Relaxed structures: Zn3MoN4

In Zn3MoN4, a fraction x of the Mo atoms was replaced by W. Every composition used one cell of 16 atoms with 2 of these sites, and the atoms and the lattice relaxed.

Zn3MoN4 (Pmn21), relaxed in rev-vdW-DF2 (CP2K):
{"group": "Pmn2_1", "cell": {"a": 6.563, "b": 5.663, "c": 5.351}, "sites": [["Mo", "2a", 0, 0.6714, 0.2298], ["N", "2a", 0, 0.3586, 0.1122], ["N", "2a", 0, 0.6685, 0.579], ["N", "4b", 0.2363, 0.8287, 0.1141], ["Zn", "2a", 0, 0.3277, 0.7292], ["Zn", "4b", 0.2485, 0.1717, 0.2304]]}

Zn6MoWN8 (Pm), relaxed in PBEsol (GPAW):
{"group": "Pm", "cell": {"a": 5.288, "b": 6.471, "c": 5.599, "beta": 90.03}, "sites": [["Mo", "1b", 0.2711, 0.5, 0.6701], ["N", "1a", 0.4193, 0, 0.3291], ["N", "1a", 0.8877, 0, 0.6448], ["N", "1b", 0.3875, 0.5, 0.3568], ["N", "1b", 0.9218, 0.5, 0.6707], ["N", "2c", 0.3869, 0.263, 0.8268], ["N", "2c", 0.887, 0.2379, 0.1727], ["W", "1a", 0.7706, 0, 0.3299], ["Zn", "1a", 0.2702, 0, 0.6676], ["Zn", "1b", 0.7698, 0.5, 0.3337], ["Zn", "2c", 0.269, 0.2522, 0.1674], ["Zn", "2c", 0.7688, 0.2495, 0.8318]]}

Zn6MoWN8 (Pm), relaxed in rev-vdW-DF2 (CP2K):
{"group": "Pm", "cell": {"a": 5.355, "b": 6.564, "c": 5.665, "beta": 90.02}, "sites": [["Mo", "1b", 0.2702, 0.5, 0.6715], ["N", "1a", 0.4218, 0, 0.3312], ["N", "1a", 0.8875, 0, 0.6405], ["N", "1b", 0.3877, 0.5, 0.3587], ["N", "1b", 0.9211, 0.5, 0.6686], ["N", "2c", 0.3858, 0.2638, 0.8286], ["N", "2c", 0.8855, 0.2354, 0.1719], ["W", "1a", 0.7702, 0, 0.3285], ["Zn", "1a", 0.2708, 0, 0.672], ["Zn", "1b", 0.7709, 0.5, 0.3278], ["Zn", "2c", 0.2696, 0.2518, 0.1717], ["Zn", "2c", 0.7697, 0.2488, 0.8283]]}

Zn3WN4 (Pmn21), relaxed in PBEsol (GPAW):
{"group": "Pmn2_1", "cell": {"a": 6.481, "b": 5.607, "c": 5.295}, "sites": [["N", "2a", 0, 0.3556, 0.1123], ["N", "2a", 0, 0.6706, 0.5802], ["N", "4b", 0.2376, 0.8272, 0.1129], ["W", "2a", 0, 0.67, 0.2292], ["Zn", "2a", 0, 0.3327, 0.7299], ["Zn", "4b", 0.2487, 0.1678, 0.2309]]}

Zn3WN4 (Pmn21), relaxed in rev-vdW-DF2 (CP2K):
{"group": "Pmn2_1", "cell": {"a": 6.564, "b": 5.667, "c": 5.358}, "sites": [["N", "2a", 0, 0.3596, 0.1127], ["N", "2a", 0, 0.6689, 0.5781], ["N", "4b", 0.2354, 0.828, 0.1145], ["W", "2a", 0, 0.6715, 0.2298], ["Zn", "2a", 0, 0.3285, 0.7292], ["Zn", "4b", 0.2486, 0.1716, 0.2303]]}
